Relaxed structures: V2O4Se

In V2O4Se at 6 GPa, every V atom was replaced by Nb or Sb. Each began in the structure of V2O4Se, and the atoms and the lattice relaxed at 6 GPa within its symmetry.

Sb2O4Se (C2/m), at 6 GPa, relaxed in PBEsol (VASP):
{"group": "C2/m", "cell": {"a": 8.504, "b": 7.642, "c": 5.427, "beta": 126.82}, "sites": [["O", "2a", 0, 0, 0], ["O", "2c", 0, 0, 0.5], ["O", "4e", 0.25, 0.25, 0], ["Sb", "4i", 0.1916, 0, 0.9342], ["Se", "2d", 0, 0.5, 0.5]]}
